Relaxed structures: Nb2O5

The crystal structure of Nb2O5 was changed from I4/mmm to Pbam, Pmmn or P2/m. The composition was held, and the atoms and the lattice relaxed within each structure's symmetry.

Nb2O5 (Pbam), relaxed in PBEsol (Quantum ESPRESSO):
{"group": "Pbam", "cell": {"a": 5.639, "b": 12.083, "c": 3.543}, "sites": [["Nb", "4h", 0.1533, 0.8588, 0.5], ["O", "2b", 0, 0, 0.5], ["O", "4g", 0.228, 0.3842, 0], ["O", "4h", 0.1011, 0.2308, 0.5]]}
